Relaxed structures: Mg2ClBr3

In a sheet of Mg2ClBr3, every Mg atom was replaced by Zn, Cd or Hg. Each began in the structure of Mg2ClBr3, and the atoms and the in-plane lattice relaxed within its symmetry.

A sheet of Mg2ClBr3, relaxed in PBE (GPAW):
12
Lattice="13.2175 0 0 0 3.8277 0 0 0 16.0864" pbc="T T F"
Br 2.182 0 6.447
Br 5.593 1.914 6.453
Br 12.042 1.914 6.562
Cl 8.819 0 6.815
Mg 3.351 1.914 7.945
Mg 0 0 8.043
Mg 6.609 0 8.043
Mg 9.866 1.914 8.141
Cl 4.399 0 9.271
Br 1.176 1.914 9.525
Br 11.035 0 9.639
Br 7.624 1.914 9.634

A sheet of Zn2ClBr3, relaxed in PBE (GPAW):
12
Lattice="12.9231 0 0 0 3.7551 0 0 0 16.2186" pbc="T T F"
Br 2.129 0 6.526
Br 5.46 1.878 6.551
Br 11.763 1.878 6.664
Cl 8.622 0 6.88
Zn 3.27 1.878 7.989
Zn 0 0 8.109
Zn 6.462 0 8.109
Zn 9.653 1.878 8.23
Cl 4.301 0 9.339
Br 1.16 1.878 9.555
Br 10.794 0 9.692
Br 7.463 1.878 9.667

A sheet of Cd2ClBr3, relaxed in PBE (GPAW):
12
Lattice="13.8806 0 0 0 4.0201 0 0 0 16.4734" pbc="T T F"
Br 2.285 0 6.576
Br 5.856 2.01 6.604
Br 12.65 2.01 6.701
Cl 9.277 0 6.928
Cd 3.498 2.01 8.125
Cd 0 0 8.237
Cd 6.94 0 8.237
Cd 10.382 2.01 8.349
Cl 4.604 0 9.546
Br 1.23 2.01 9.773
Br 11.596 0 9.898
Br 8.025 2.01 9.87

A sheet of Hg2ClBr3, relaxed in PBE (GPAW) (doubtful):
12
Lattice="13.8132 0 0 0 4.8944 0 0 0 16.5583" pbc="T T F"
Br 1.86 0 6.611
Br 5.377 2.447 6.604
Br 12.186 2.447 6.67
Cl 8.774 0 6.842
Hg 3.477 2.447 8.219
Hg 0 0 8.279
Hg 6.907 0 8.279
Hg 10.336 2.447 8.339
Cl 5.039 0 9.716
Br 11.953 0 9.948
Br 1.627 2.447 9.888
Br 8.436 2.447 9.954
